Relaxed structures: Hf2N2S

Films of Hf2N2S with (11-20) faces were cut to different thicknesses. Each has the bulk's composition, and bare surfaces. Indices refer to the conventional cell of the ordered crystal (P63/mmc). The in-plane lattice was held at the bulk's, and all atoms relaxed.

The (11-20) surface of Hf2N2S (P63/mmc), 3.6 Å film, relaxed in PBE (VASP):
20
Lattice="12.7936 0 0 0 6.2198 0 0 0 14.7955" pbc="T T F"
S 3.198 2.361 5.967
S 9.595 3.859 5.967
N 7.209 1.102 6.435
N 11.982 1.102 6.435
N 0.812 5.117 6.435
N 5.585 5.117 6.435
Hf 1.231 0.916 6.709
Hf 5.166 0.916 6.709
Hf 7.628 5.304 6.709
Hf 11.562 5.304 6.709
Hf 7.628 2.194 8.087
Hf 11.562 2.194 8.087
Hf 1.231 4.026 8.087
Hf 5.166 4.026 8.087
N 0.812 2.008 8.36
N 5.585 2.008 8.36
N 7.209 4.212 8.36
N 11.982 4.212 8.36
S 9.595 0.749 8.829
S 3.198 5.471 8.829

The (11-20) surface of Hf2N2S (P63/mmc), 5.4 Å film, relaxed in PBE (VASP):
30
Lattice="12.7936 0 0 0 6.2198 0 0 0 16.591" pbc="T T F"
S 3.198 1.704 5.175
S 9.595 4.516 5.175
Hf 1.304 0.863 6.55
Hf 5.093 0.863 6.55
N 7.167 1.106 6.516
N 12.023 1.106 6.516
N 0.771 5.114 6.516
N 5.626 5.114 6.516
Hf 7.701 5.357 6.55
Hf 11.489 5.357 6.55
S 9.595 0.27 8.295
Hf 7.52 2.041 8.295
Hf 11.67 2.041 8.295
N 1.087 2.079 8.295
N 5.31 2.079 8.295
N 7.484 4.141 8.295
N 11.707 4.141 8.295
Hf 1.123 4.178 8.295
Hf 5.273 4.178 8.295
S 3.198 5.95 8.295
Hf 1.304 0.863 10.041
Hf 5.093 0.863 10.041
Hf 7.701 5.357 10.041
Hf 11.489 5.357 10.041
N 7.167 1.106 10.075
N 12.023 1.106 10.075
N 0.771 5.114 10.075
N 5.626 5.114 10.075
S 3.198 1.704 11.416
S 9.595 4.516 11.416

The (11-20) surface of Hf2N2S (P63/mmc), 7.2 Å film, relaxed in PBE (VASP):
40
Lattice="12.7936 0 0 0 6.2198 0 0 0 18.3864" pbc="T T F"
S 3.198 1.97 5.379
S 9.595 4.25 5.379
N 7.217 1.084 6.508
N 11.973 1.084 6.508
N 0.82 5.136 6.508
N 5.576 5.136 6.508
Hf 1.279 0.901 6.588
Hf 5.118 0.901 6.588
Hf 7.676 5.319 6.588
Hf 11.514 5.319 6.588
S 9.595 0.096 8.307
N 0.92 2.072 8.31
N 5.477 2.072 8.31
Hf 7.635 2.057 8.253
Hf 11.556 2.057 8.253
N 7.317 4.148 8.31
N 11.873 4.148 8.31
Hf 1.238 4.162 8.253
Hf 5.159 4.162 8.253
S 3.198 6.123 8.307
N 7.317 1.038 10.076
N 11.873 1.038 10.076
Hf 1.238 1.052 10.133
Hf 5.159 1.052 10.133
S 3.198 3.014 10.08
S 9.595 3.206 10.08
N 0.92 5.182 10.076
N 5.477 5.182 10.076
Hf 7.635 5.167 10.133
Hf 11.556 5.167 10.133
Hf 7.676 2.209 11.799
Hf 11.514 2.209 11.799
Hf 1.279 4.01 11.799
Hf 5.118 4.01 11.799
N 0.82 2.026 11.878
N 5.576 2.026 11.878
N 7.217 4.194 11.878
N 11.973 4.194 11.878
S 9.595 1.14 13.008
S 3.198 5.08 13.008
